Relaxed structures: W4SeTe7

In W4SeTe7, every W atom was replaced by Mo, Sn or Re. Each began in the structure of W4SeTe7, and the atoms and the lattice relaxed within its symmetry.

Re4SeTe7 (P3m1), held on the lattice of W4SeTe7, spin-polarized, relaxed in rev-vdW-DF2 (VASP):
{"group": "P3m1", "cell": {"a": 3.505, "c": 27.991}, "sites": [["Re", "1a", 0, 0, 0.3798], ["Re", "1a", 0, 0, 0.8721], ["Re", "1c", "2/3", "1/3", 0.1262], ["Re", "1c", "2/3", "1/3", 0.6185], ["Se", "1a", 0, 0, 0.5643], ["Te", "1a", 0, 0, 0.0621], ["Te", "1a", 0, 0, 0.1905], ["Te", "1a", 0, 0, 0.6833], ["Te", "1c", "2/3", "1/3", 0.3154], ["Te", "1c", "2/3", "1/3", 0.4438], ["Te", "1c", "2/3", "1/3", 0.8078], ["Te", "1c", "2/3", "1/3", 0.9362]]}
